Relaxed structures: BeCd2HgTe4

Biaxial strain was applied to BeCd2HgTe4 in the (010) plane. Positive strain is tensile. Indices refer to the conventional cell of the ordered crystal (Pm). The atoms and the rest of the lattice relaxed, so that the only stress is the imposed one.

BeCd2HgTe4 (Pm), -1.5% biaxial strain in the (010) plane, relaxed in PBE (VASP):
{"group": "Pm", "cell": {"a": 6.332, "b": 4.541, "c": 8.886, "beta": 90.01}, "sites": [["Be", "1b", 0.4917, 0.5, 0.2491], ["Cd", "1a", 0.0011, 0, 0.4787], ["Cd", "1b", 0.5062, 0.5, 0.748], ["Hg", "1a", 0.0015, 0, 0.0253], ["Te", "1a", 0.6866, 0, 0.2516], ["Te", "1a", 0.7701, 0, 0.7501], ["Te", "1b", 0.2698, 0.5, 0.4734], ["Te", "1b", 0.273, 0.5, 0.0239]]}

BeCd2HgTe4 (Pm), -0.75% biaxial strain in the (010) plane, relaxed in PBE (VASP):
{"group": "Pm", "cell": {"a": 6.38, "b": 4.511, "c": 8.954, "beta": 90.01}, "sites": [["Be", "1b", 0.4912, 0.5, 0.2491], ["Cd", "1a", 0.9998, 0, 0.4791], ["Cd", "1b", 0.5046, 0.5, 0.7482], ["Hg", "1a", 0.9998, 0, 0.0248], ["Te", "1a", 0.6885, 0, 0.2515], ["Te", "1a", 0.771, 0, 0.75], ["Te", "1b", 0.2712, 0.5, 0.4733], ["Te", "1b", 0.274, 0.5, 0.0241]]}

BeCd2HgTe4 (Pm), +0.75% biaxial strain in the (010) plane, relaxed in PBE (VASP):
{"group": "Pm", "cell": {"a": 6.476, "b": 4.456, "c": 9.089, "beta": 90.01}, "sites": [["Be", "1b", 0.49, 0.5, 0.249], ["Cd", "1a", 0.9973, 0, 0.4797], ["Cd", "1b", 0.5022, 0.5, 0.7484], ["Hg", "1a", 0.9968, 0, 0.0241], ["Te", "1a", 0.6918, 0, 0.2514], ["Te", "1a", 0.7727, 0, 0.7499], ["Te", "1b", 0.2734, 0.5, 0.4732], ["Te", "1b", 0.2759, 0.5, 0.0243]]}

BeCd2HgTe4 (Pm), +1.5% biaxial strain in the (010) plane, relaxed in PBE (VASP):
{"group": "Pm", "cell": {"a": 6.525, "b": 4.431, "c": 9.157, "beta": 90.01}, "sites": [["Be", "1b", 0.4894, 0.5, 0.249], ["Cd", "1a", 0.9962, 0, 0.48], ["Cd", "1b", 0.5012, 0.5, 0.7485], ["Hg", "1a", 0.9955, 0, 0.0238], ["Te", "1a", 0.6932, 0, 0.2513], ["Te", "1a", 0.7734, 0, 0.7498], ["Te", "1b", 0.2743, 0.5, 0.4731], ["Te", "1b", 0.2767, 0.5, 0.0245]]}

BeCd2HgTe4 (Pm), +1.5% biaxial strain in the (010) plane, other dimensions held, relaxed in PBE (VASP):
{"group": "Pm", "cell": {"a": 6.525, "b": 4.483, "c": 9.157, "beta": 90.01}, "sites": [["Be", "1b", 0.4889, 0.5, 0.2491], ["Cd", "1a", 0.9973, 0, 0.4799], ["Cd", "1b", 0.5033, 0.5, 0.7484], ["Hg", "1a", 0.9969, 0, 0.0239], ["Te", "1a", 0.6924, 0, 0.2513], ["Te", "1a", 0.7724, 0, 0.7498], ["Te", "1b", 0.2732, 0.5, 0.4732], ["Te", "1b", 0.2757, 0.5, 0.0244]]}
